Relaxed structures: Nb3Ir

In Nb3Ir, one Nb atom in 24 was replaced by Mn or Ta. All runs used one cell of 32 atoms, in which the atoms and the lattice relaxed.

Nb3Ir (Pm-3n), relaxed in PBEsol:
{"group": "Pm-3n", "cell": {"a": 5.112}, "sites": [["Ir", "2a", 0, 0, 0], ["Nb", "6d", 0, 0.25, 0.5]]}

Mn substituting for Nb in Nb3Ir (Pm-3n), 1 in 24, spin-polarized, relaxed in PBEsol:
{"group": "I-4m2", "cell": {"a": 10.196, "c": 10.17}, "sites": [["Ir", "8i", 0, 0.2506, 0.8754], ["Ir", "8i", 0, 0.2506, 0.3759], ["Mn", "2d", 0, 0.5, 0.75], ["Nb", "2a", 0, 0, 0], ["Nb", "2b", 0, 0, 0.5], ["Nb", "2c", 0, 0.5, 0.25], ["Nb", "4e", 0, 0, 0.2503], ["Nb", "4f", 0, 0.5, 0.5076], ["Nb", "16j", 0.1249, 0.2526, 0.6262], ["Nb", "16j", 0.1252, 0.2509, 0.1258]]}

Mn substituting for Nb in Nb3Ir (Pm-3n), 1 in 24, spin-polarized, relaxed in r2SCAN (doubtful):
{"group": "I-4m2", "cell": {"a": 10.271, "c": 10.273}, "sites": [["Ir", "8i", 0, 0.2498, 0.8763], ["Ir", "8i", 0, 0.2499, 0.3758], ["Mn", "2d", 0, 0.5, 0.75], ["Nb", "2a", 0, 0, 0], ["Nb", "2b", 0, 0, 0.5], ["Nb", "2c", 0, 0.5, 0.25], ["Nb", "4e", 0, 0, 0.2501], ["Nb", "4f", 0, 0.5, 0.5008], ["Nb", "16j", 0.1247, 0.2525, 0.6265], ["Nb", "16j", 0.1256, 0.2506, 0.1261]]}

Ta substituting for Nb in Nb3Ir (Pm-3n), 1 in 24, relaxed in PBEsol:
{"group": "I-4m2", "cell": {"a": 10.221, "c": 10.233}, "sites": [["Ir", "8i", 0, 0.2497, 0.3749], ["Ir", "8i", 0, 0.2507, 0.8746], ["Nb", "2a", 0, 0, 0], ["Nb", "2b", 0, 0, 0.5], ["Nb", "2c", 0, 0.5, 0.25], ["Nb", "4e", 0, 0, 0.2499], ["Nb", "4f", 0, 0.5, 0.0018], ["Nb", "16j", 0.1249, 0.2504, 0.625], ["Nb", "16j", 0.125, 0.2498, 0.125], ["Ta", "2d", 0, 0.5, 0.75]]}

Ta substituting for Nb in Nb3Ir (Pm-3n), 1 in 24, relaxed in r2SCAN:
{"group": "I-4m2", "cell": {"a": 10.294, "c": 10.307}, "sites": [["Ir", "8i", 0, 0.2497, 0.3749], ["Ir", "8i", 0, 0.2507, 0.8746], ["Nb", "2a", 0, 0, 0], ["Nb", "2b", 0, 0, 0.5], ["Nb", "2c", 0, 0.5, 0.25], ["Nb", "4e", 0, 0, 0.2499], ["Nb", "4f", 0, 0.5, 0.0017], ["Nb", "16j", 0.1249, 0.2505, 0.6251], ["Nb", "16j", 0.125, 0.2498, 0.125], ["Ta", "2d", 0, 0.5, 0.75]]}
